Relaxed structures: Ca3SiO

The amount of In in Ca3SiO was varied, by putting it in place of one Ca atom (10-fold site) in cells of 20 and 10 atoms. In each cell the atoms and the lattice relaxed.

In substituting for Ca (10-fold site) in Ca3SiO (Imma), 8.33% In, relaxed in PBE (VASP):
20
Lattice="6.7023 0.0002 0.0724 -0.0725 0.0002 -6.7023 0.0003 9.4632 -0.0003" pbc="T T T"
Si 6.569 2.255 -6.569
Ca 3.359 2.414 -6.613
Ca 3.351 7.037 -6.621
Si 6.57 7.194 -6.569
O 3.251 9.457 -6.641
In 5.501 4.73 -5.5
Ca 1.592 9.457 -4.999
Ca 4.905 9.452 -4.905
Ca 2.084 4.725 -4.624
Ca 6.614 2.414 -3.358
Si 3.273 2.226 -3.272
Ca 6.622 7.037 -3.35
Si 3.273 7.224 -3.272
O 6.642 9.457 -3.25
O 0.103 4.725 -3.215
Ca 4.624 4.725 -2.083
Ca 1.675 -0.001 -1.674
Ca 5 9.457 -1.591
Ca 1.293 4.718 -1.292
O 3.216 4.725 -0.102

In substituting for Ca (10-fold site) in Ca3SiO (Imma), 16.7% In, relaxed in PBE (VASP):
10
Lattice="6.7733 0 0.0909 3.3409 4.6412 -3.341 3.4324 4.6412 3.432" pbc="T T T"
O 6.863 4.631 -3.16
Ca 8.444 4.194 -1.58
Ca 5.057 4.681 -1.625
Ca 9.804 7.008 -0.22
O 10.024 4.631 0.001
Si 6.811 2.176 0.053
Si 6.736 6.818 0.129
Ca 3.743 2.367 0.401
Ca 8.49 4.68 1.807
In 5.103 5.227 1.761
